Computed properties of SrMnIrP2 (I-4m2)

The starting structure is a calculated one from the Alexandria database (agm005022472).

Method
GPAW relaxed the cell in PBEsol, with GPAW's PBE PAW data sets, plane waves to 550 eV, Gaussian smearing of 0.1 eV. A copy was also relaxed with the machine-learned potential MACE-MPA-0.

Computing times, on virtual CPUs of a shared Intel Xeon server
Method | k-points | One run
PBEsol (GPAW) | 9×9×9 | 3.4 min on 2 CPUs
r2SCAN (VASP) | 9×9×9 | not given
r2SCAN+SOC (VASP) | 9×9×9 | not given
mBEEF (VASP) | 9×9×9 | not given
MACE-MPA-0 | n/a | under 1 s on 1 CPU
PBEsol+DMFT (w2dynamics) | 10×10×10 | not given
One run is the wall time to compute the 5-atom cell from scratch, at fixed geometry with those k-points, plus any analysis of its bands, orbitals and charges, which differs between methods. DMFT's k-points and times are for primitive cells, which can have fewer atoms, and one run covers its bands and all the iterations of its loop.

The properties listed below are for a state with no moment on Mn. The formation energy's elemental references include antiferromagnetic fcc Mn and orthorhombic P. The density of states is a broadened average over interpolated bands, and can be 20% or more from the value at the Fermi level itself.

Structure
data_SrMnIrP2
_symmetry_space_group_name_H-M 'I-4m2'
_symmetry_Int_Tables_number 119
_cell_length_a 3.937
_cell_length_b 3.937
_cell_length_c 11.174
_cell_angle_alpha 90
_cell_angle_beta 90
_cell_angle_gamma 90
loop_
_atom_site_label
_atom_site_fract_x
_atom_site_fract_y
_atom_site_fract_z
P1 0 0 0.3535
Mn1 0.5 0 0.25
Sr1 0 0 0
Ir1 0 0.5 0.25

Stability
At 0 K, PBEsol in the program VASP finds no imaginary vibration at the zone centre.

Properties
Formation energy (eV/atom): PBEsol gives −0.852, MACE-MPA-0 gives −0.842
Volume per atom (Å³): PBEsol gives 17.32, MACE-MPA-0 gives 18.13
Bulk modulus (GPa): PBEsol gives 95, MACE-MPA-0 gives 70
Density of states at E_F (states/eV per atom): PBEsol gives 0.53
Shear modulus (GPa): PBEsol gives 55, MACE-MPA-0 gives 35
Debye temperature from elasticity (K): PBEsol gives 344, MACE-MPA-0 gives 278
Highest phonon at Γ (cm⁻¹): MACE-MPA-0 gives 324

It has no band gap in PBEsol, and the states at the Fermi level are mainly Mn d. Dynamical mean-field theory (PBEsol+DMFT in w2dynamics; U = 6 eV and J = 0.76 eV on Mn d; a static U of 2 eV on P p) describes the paramagnet at 600 K. Such results depend on U and J, and some true Mott insulators stay metals. The paramagnet is a Fermi liquid. It has a mass enhancement of 1.5 and no large unscreened d moment.